Relaxed structures: TaNbP2

Films of TaNbP2 with (010) faces were cut to different thicknesses. Each has the bulk's composition, and bare surfaces. Indices refer to the conventional cell of the ordered crystal (Imm2). On the tetragonal axes of the simpler crystal in which Nb and Ta aren't told apart, (010) is of the type {100}. The in-plane lattice was held at the bulk's, and all atoms relaxed.

The (010) surface of TaNbP2 (Imm2), 5.0 Å film, relaxed in r2SCAN (VASP):
12
Lattice="11.4296 0 0 0 3.3236 0 0 0 16.3465" pbc="T T F"
Nb 2.733 0 6.522
P 4.596 1.662 6.496
P 7.54 0 6.637
Ta 0.292 1.662 6.58
Ta 5.594 0 8.173
P 10.655 0 8.173
P 2.034 1.662 8.173
Nb 8.59 1.662 8.173
P 7.54 0 9.709
Nb 2.733 0 9.824
Ta 0.292 1.662 9.766
P 4.596 1.662 9.85

The (010) surface of TaNbP2 (Imm2), 6.7 Å film, relaxed in r2SCAN (VASP):
16
Lattice="11.4296 0 0 0 3.3236 0 0 0 18.0198" pbc="T T F"
P 7.536 0 6.38
P 4.521 1.662 6.473
Nb 2.701 0 6.731
Ta 0.302 1.662 6.754
Nb 8.61 1.662 7.941
Ta 5.697 0 7.976
P 10.602 0 8.197
P 1.972 1.662 8.443
P 7.687 0 9.577
P 4.888 1.662 9.823
Ta 11.412 1.662 10.043
Nb 2.895 0 10.079
Ta 6.016 0 11.265
Nb 8.416 1.662 11.289
P 10.235 0 11.546
P 1.821 1.662 11.64

The (010) surface of TaNbP2 (Imm2), 8.4 Å film, relaxed in r2SCAN (VASP):
20
Lattice="11.4296 0 0 0 3.3236 0 0 0 19.693" pbc="T T F"
P 7.573 0 6.548
P 4.564 1.662 6.499
Nb 2.724 0 6.566
Ta 0.273 1.662 6.603
Ta 5.697 0 8.082
P 10.551 0 8.11
Nb 8.549 1.662 8.139
P 1.956 1.662 8.257
Nb 2.929 0 9.847
P 7.597 0 9.847
Ta -0.001 1.662 9.847
P 4.837 1.662 9.847
P 1.956 1.662 11.436
Ta 5.697 0 11.611
P 10.551 0 11.583
Nb 8.549 1.662 11.554
Nb 2.724 0 13.127
P 7.573 0 13.145
Ta 0.273 1.662 13.09
P 4.564 1.662 13.194

The (010) surface of TaNbP2 (Imm2), 10.0 Å film, relaxed in r2SCAN (VASP):
24
Lattice="11.4296 0 0 0 3.3236 0 0 0 21.3663" pbc="T T F"
P 7.542 0 6.474
P 4.54 1.662 6.464
Nb 2.693 0 6.662
Ta 0.273 1.662 6.707
Ta 5.674 0 8.009
Nb 8.576 1.662 8.034
P 10.569 0 8.178
P 1.976 1.662 8.354
P 7.624 0 9.718
P 4.809 1.662 9.789
Ta 0.027 1.662 9.928
Nb 2.893 0 9.986
Ta 5.742 0 11.439
Nb 8.608 1.662 11.381
P 10.524 0 11.577
P 1.909 1.662 11.648
P 7.69 0 13.012
P 4.854 1.662 13.189
Nb 2.862 0 13.333
Ta 11.389 1.662 13.357
Ta 5.988 0 14.66
Nb 8.408 1.662 14.704
P 10.254 0 14.903
P 1.827 1.662 14.892
